Monoclinic Al4AsP3S8Se8 from first principles

This crystal was derived from InPS2Se2 (C2) by replacing 25% of the P by As in an ordered pattern, then replacing In by Al.

How was it computed?
We optimised the atoms and lattice with plane-wave r2SCAN in VASP, keeping the symmetry. We then ran the hybrid HSE06 (VASP) on the result. For comparison we relaxed it with PBEsol (VASP).

Computing times, on virtual CPUs of a shared Intel Xeon server
Method | k-points | One run
r2SCAN (VASP) | 3×3×3 | 5.3 min on 4 CPUs
PBEsol (VASP) | 3×3×3 | 4.8 min on 2 CPUs
HSE06 (VASP) | 2×2×2 | 16 min on 16 CPUs
One run is the wall time to compute the 24-atom cell from scratch, at fixed geometry with those k-points, plus any analysis of its bands, orbitals and charges, which differs between methods. Semilocal runs correct the energies, forces and stresses of HSE06 (VASP) for a coarse k-mesh, and a single run's time leaves them out.

The formation energy's elemental references include orthorhombic P and the S8 molecule. The HSE06 k-mesh is coarse, which can put its gap about 0.05 eV off.

Where are the atoms?
data_Al4AsP3S8Se8
_symmetry_space_group_name_H-M 'C2'
_symmetry_Int_Tables_number 5
_cell_length_a 18.043
_cell_length_b 9.019
_cell_length_c 8.165
_cell_angle_alpha 90
_cell_angle_beta 114.9
_cell_angle_gamma 90
loop_
_atom_site_label
_atom_site_fract_x
_atom_site_fract_y
_atom_site_fract_z
As1 0 0.8704 0
P1 0.2508 0.3704 0.251
P2 0 0.366 0.5
S1 0.2539 0.2486 0.041
S2 0.0037 0.2474 0.2886
S3 0.2488 0.2526 0.4647
S4 0.4967 0.2406 0.2235
Se1 0.1207 0.0065 0.114
Se2 0.1353 0.4981 0.1396
Se3 0.1156 0.4936 0.6074
Se4 0.1352 0.0021 0.6422
Al1 0.1271 0.1311 0.3782
Al2 0.3747 0.1238 0.1283

What does the calculation predict?
Method | Band gap (eV) | Formation energy (eV/atom) | Volume per atom (Å³) | Harmonic-mean electron mass (m_e)
r2SCAN | 1.77 | −0.558 | 25.11 | 0.863
HSE06 | 2.48 | n/a | n/a | 0.805
PBEsol | 1.21 | −0.430 | 24.07 | 0.649

In r2SCAN the gap is nearly direct; the valence edge is mainly Se p and S p; the conduction edge is mainly Se p and S p.

What is known of its stability?
At 0 K, the machine-learned potential PET-OMat-S finds no imaginary vibration at the zone centre.